Relaxed structures: Ge7Si5

One point defect at a time was put into Ge7Si5: Ge-on-Si antisite (site 1 of 5); Si vacancy (site 4 of 5); Ge vacancy (site 1 of 7). The perfect cell has 24 atoms. Its lattice was held, and the atoms relaxed.

A neutral Ge-on-Si antisite (site 1 of 5) in Ge7Si5 (Pm), 24-atom cell, relaxed in r2SCAN:
24
Lattice="6.8166 -3.9371 0.0026 -6.8166 -3.9371 -0.0026 -0.0036 3.9371 -9.6434" pbc="T T T"
Si 3.376 -1.966 -9.609
Si 3.376 1.966 -9.609
Ge -1.159 -1.964 -8.859
Si -4.526 0 -8.85
Ge -1.159 1.964 -8.859
Si 2.286 0 -8.845
Ge -1.125 -1.943 -6.413
Ge -4.545 0 -6.438
Ge 2.242 0 -6.443
Ge -1.125 1.943 -6.413
Ge -2.279 -3.937 -5.614
Si -5.678 -1.969 -5.638
Si 1.139 -1.969 -5.635
Si -2.278 0 -5.616
Ge -2.256 -3.937 -3.175
Ge -5.703 -1.97 -3.241
Ge 1.114 -1.967 -3.238
Ge -2.254 0 -3.216
Si 0.01 -3.937 -2.432
Ge -3.42 -1.963 -2.365
Ge 3.397 -1.974 -2.363
Si 0.004 0 -2.429
Ge -6.787 -3.937 -0.033
Ge 0.035 -3.937 -0.041

A neutral Ge-on-Si antisite (site 1 of 5) in Ge7Si5 (Pm), 24-atom cell, relaxed in PBEsol:
24
Lattice="6.809 -3.9347 0.003 -6.809 -3.9347 -0.003 -0.0042 3.9347 -9.6338" pbc="T T T"
Si 3.37 -1.964 -9.597
Si 3.37 1.964 -9.597
Ge -1.159 -1.962 -8.852
Ge -1.159 1.962 -8.852
Si -4.521 0 -8.842
Si 2.284 0 -8.836
Ge -1.124 -1.941 -6.406
Ge -4.54 0 -6.433
Ge 2.239 0 -6.438
Ge -1.124 1.941 -6.406
Ge -2.277 -3.935 -5.607
Si -5.671 -1.967 -5.634
Si 1.138 -1.968 -5.631
Si -2.276 0 -5.61
Ge -2.254 -3.935 -3.169
Ge -5.697 -1.969 -3.239
Ge 1.112 -1.965 -3.236
Ge -2.252 0 -3.212
Si 0.011 -3.935 -2.432
Ge -3.418 -1.961 -2.36
Ge 3.391 -1.974 -2.357
Si 0.005 0 -2.428
Ge -6.778 -3.935 -0.034
Ge 0.037 -3.935 -0.043

A neutral Si vacancy (site 4 of 5) in Ge7Si5 (Pm), 24-atom cell, relaxed in r2SCAN:
23
Lattice="6.8166 -3.9371 0.0026 -6.8166 -3.9371 -0.0026 -0.0036 3.9371 -9.6434" pbc="T T T"
Si 3.379 -1.969 -9.588
Ge -1.161 -1.969 -8.881
Si -4.522 -0.009 -8.826
Si 2.294 0.009 -8.824
Ge -1.157 1.969 -8.84
Ge -1.247 -1.969 -6.41
Ge 5.674 -1.969 -6.389
Ge -4.487 -0.11 -6.411
Ge 2.33 0.11 -6.409
Si -2.265 -3.955 -5.541
Si -5.711 -1.969 -5.549
Si -2.265 0.018 -5.541
Ge 1.101 -1.969 -3.586
Ge 1.092 -5.906 -3.16
Ge -2.243 -3.952 -3.151
Ge 4.574 -3.922 -3.149
Si 0.045 -3.863 -2.465
Si 0.045 -0.074 -2.465
Ge -3.416 -1.969 -2.355
Ge 3.305 -1.969 -2.436
Ge 0.043 -3.919 -0.044
Si 3.365 -1.969 -0.022
Ge 0.043 -0.018 -0.044

A neutral Si vacancy (site 4 of 5) in Ge7Si5 (Pm), 24-atom cell, relaxed in PBEsol:
23
Lattice="6.809 -3.9347 0.003 -6.809 -3.9347 -0.003 -0.0042 3.9347 -9.6338" pbc="T T T"
Si 3.371 -1.967 -9.577
Si 3.34 1.967 -9.624
Ge -1.156 -1.967 -8.891
Si -4.524 0.005 -8.793
Si 2.285 -0.005 -8.79
Ge -1.157 1.967 -8.829
Ge -1.217 -1.967 -6.403
Ge 5.676 -1.967 -6.373
Ge -4.53 -0.023 -6.36
Ge 2.279 0.023 -6.357
Si -5.688 -1.967 -5.554
Si -2.27 -3.954 -5.541
Si -2.27 0.019 -5.541
Ge 1.125 -1.967 -3.654
Ge 1.093 -5.902 -3.165
Ge -2.233 -3.951 -3.147
Ge 4.576 -3.918 -3.144
Si 0.06 -3.849 -2.487
Si 0.06 -0.085 -2.487
Ge -3.41 -1.967 -2.353
Ge 3.296 -1.967 -2.422
Ge 0.051 -3.908 -0.059
Ge 0.051 -0.027 -0.059

A neutral Ge vacancy (site 1 of 7) in Ge7Si5 (Pm), 24-atom cell, relaxed in r2SCAN:
23
Lattice="6.8166 -3.9371 0.0026 -6.8166 -3.9371 -0.0026 -0.0036 3.9371 -9.6434" pbc="T T T"
Ge -1.14 -2.044 -8.953
Ge -1.14 2.044 -8.953
Si 2.262 0 -8.851
Si -4.303 0 -8.777
Ge -1.133 -1.988 -6.464
Ge 5.684 -1.949 -6.461
Ge 2.288 -3.937 -6.372
Ge 2.265 0 -6.434
Si -2.279 -3.937 -5.63
Si -5.699 -1.988 -5.615
Si 1.118 -1.95 -5.612
Si -2.228 0 -5.609
Ge -2.268 -3.937 -3.223
Ge -5.769 -2.032 -3.187
Ge 1.048 -1.905 -3.184
Ge -2.214 0 -3.179
Si 0.001 -3.937 -2.464
Ge -3.452 -1.962 -2.419
Ge 3.365 -1.975 -2.416
Si -0.052 0 -2.129
Ge 0.018 -3.937 -0.073
Si 3.371 -5.876 -0.021
Si 3.371 -1.998 -0.021

A neutral Ge vacancy (site 1 of 7) in Ge7Si5 (Pm), 24-atom cell, relaxed in PBEsol:
23
Lattice="6.809 -3.9347 0.003 -6.809 -3.9347 -0.003 -0.0042 3.9347 -9.6338" pbc="T T T"
Ge -1.098 -2.122 -8.995
Ge -1.098 2.122 -8.995
Si -4.307 0 -8.762
Si 2.25 0 -8.848
Ge -1.126 -2 -6.487
Ge -1.126 2 -6.487
Ge 2.263 0 -6.429
Ge 2.283 -3.935 -6.344
Si -2.275 -3.935 -5.625
Si -5.7 -1.994 -5.598
Si 1.109 -1.941 -5.595
Si -2.206 0 -5.631
Ge 1.027 -5.983 -3.16
Ge -2.266 -3.935 -3.216
Ge 1.027 -1.886 -3.16
Ge -2.211 0 -3.184
Si 0.001 -3.935 -2.455
Ge -3.458 -1.961 -2.417
Ge 3.351 -1.974 -2.414
Si -0.081 0 -2.05
Ge 0 -3.935 -0.064
Si 3.376 -5.868 -0.014
Si 3.376 -2.002 -0.014
